Relaxed structures: HfO2

In HfO2, every O atom was replaced by S or Se. Each began in the structure of HfO2, and the atoms and the lattice relaxed within its symmetry.

HfO2 (Pbca), relaxed in r2SCAN (our DFT code):
{"group": "Pbca", "cell": {"a": 5.063, "b": 10.012, "c": 5.23}, "sites": [["Hf", "8c", 0.2453, 0.6155, 0.5351], ["O", "8c", 0.0023, 0.5229, 0.2385], ["O", "8c", 0.1275, 0.2102, 0.8742]]}

HfO2 (Pbca), relaxed in MS-PBEl (VASP):
{"group": "Pbca", "cell": {"a": 5.063, "b": 10.008, "c": 5.226}, "sites": [["Hf", "8c", 0.2466, 0.6155, 0.5358], ["O", "8c", 0.0025, 0.5226, 0.2384], ["O", "8c", 0.1256, 0.2106, 0.8736]]}

HfSe2 (Pbca), relaxed in r2SCAN (our DFT code):
{"group": "Pbca", "cell": {"a": 6.466, "b": 12.573, "c": 6.707}, "sites": [["Hf", "8c", 0.2291, 0.6105, 0.5578], ["Se", "8c", 0.0122, 0.5339, 0.2282], ["Se", "8c", 0.1534, 0.2053, 0.8869]]}

HfSe2 (Pbca), relaxed in PBEsol (our DFT code):
{"group": "Pbca", "cell": {"a": 6.387, "b": 12.319, "c": 6.665}, "sites": [["Hf", "8c", 0.2223, 0.6083, 0.5598], ["Se", "8c", 0.0148, 0.5387, 0.2232], ["Se", "8c", 0.1633, 0.2038, 0.89]]}

HfSe2 (Pbca), relaxed in MS-PBEl (VASP):
{"group": "Pbca", "cell": {"a": 6.46, "b": 12.573, "c": 6.711}, "sites": [["Hf", "8c", 0.23, 0.6104, 0.5574], ["Se", "8c", 0.0116, 0.5334, 0.2276], ["Se", "8c", 0.1527, 0.2045, 0.8865]]}
